Ir3RhSb4Se4 (R3)

This crystal was built from RhSbSe (P213) by replacing 75% of the Rh by Ir in an ordered pattern.

We optimised the atoms and lattice with plane-wave HSE06 in VASP, keeping the symmetry. We then ran MN15-L (VASP) on the result. For comparison we relaxed it with r2SCAN (VASP) and the machine-learned potential MACE-MPA-0.

Computing times, on virtual CPUs of a shared Intel Xeon server
Method | k-points | One run
HSE06 (VASP) | 3×3×3 | 7.7 min on 16 CPUs
r2SCAN (VASP) | 4×4×4 | 2.8 min on 1 CPU
MN15-L (VASP) | 4×4×4 | 29 min on 1 CPU
r2SCAN50 (VASP) | 2×2×2 | 6.9 min on 2 CPUs
MACE-MPA-0 | n/a | under 1 s on 1 CPU
One run is the wall time to compute the 12-atom cell from scratch, at fixed geometry with those k-points, plus any analysis of its bands, orbitals and charges, which differs between methods. Semilocal runs correct the energies, forces and stresses of HSE06 (VASP) for a coarse k-mesh, and a single run's time leaves them out.

Spin-orbit coupling is left out of the properties listed below, though the crystal holds Ir and Sb. MN15-L is a nonseparable meta-GGA of the Minnesota family, fitted mostly to molecules. MN15-L typically makes a semiconductor's gap 0.5 eV too narrow. The HSE06 k-mesh is coarse, which can put its gap about 0.05 eV off.

data_Ir3RhSb4Se4
_symmetry_space_group_name_H-M 'R3'
_symmetry_Int_Tables_number 146
_cell_length_a 8.751
_cell_length_b 8.751
_cell_length_c 10.707
_cell_angle_alpha 90
_cell_angle_beta 90
_cell_angle_gamma 120
loop_
_atom_site_label
_atom_site_fract_x
_atom_site_fract_y
_atom_site_fract_z
Se1 0 0 0.8697
Se2 0.0854 0.4124 0.043
Rh1 0 0 0.2559
Ir1 0.4974 0.0039 0.2483
Sb1 0 0 0.6257
Sb2 0.2479 0.2499 0.1249

Band gap (eV): HSE06 gives 1.64, r2SCAN gives 1.15, MN15-L gives 1.24
Formation energy (eV/atom): HSE06 gives −0.704, r2SCAN gives −0.581, MACE-MPA-0 gives −0.481
Volume per atom (Å³): HSE06 gives 19.72, r2SCAN gives 20.14, MACE-MPA-0 gives 20.38
Bulk modulus (GPa): MACE-MPA-0 gives 137
Harmonic-mean electron mass (m_e): r2SCAN gives 0.356, MN15-L gives 1.066
Harmonic-mean hole mass (m_e): r2SCAN gives 0.39, MN15-L gives 0.34

In HSE06 the gap is indirect. r2SCAN50 typically makes a semiconductor's gap 2.2 eV too wide. The hybrid r2SCAN50 in the program VASP disagrees on the band gap, giving 4.10 eV.

At 0 K, MACE-MPA-0 finds no imaginary vibration at the zone centre.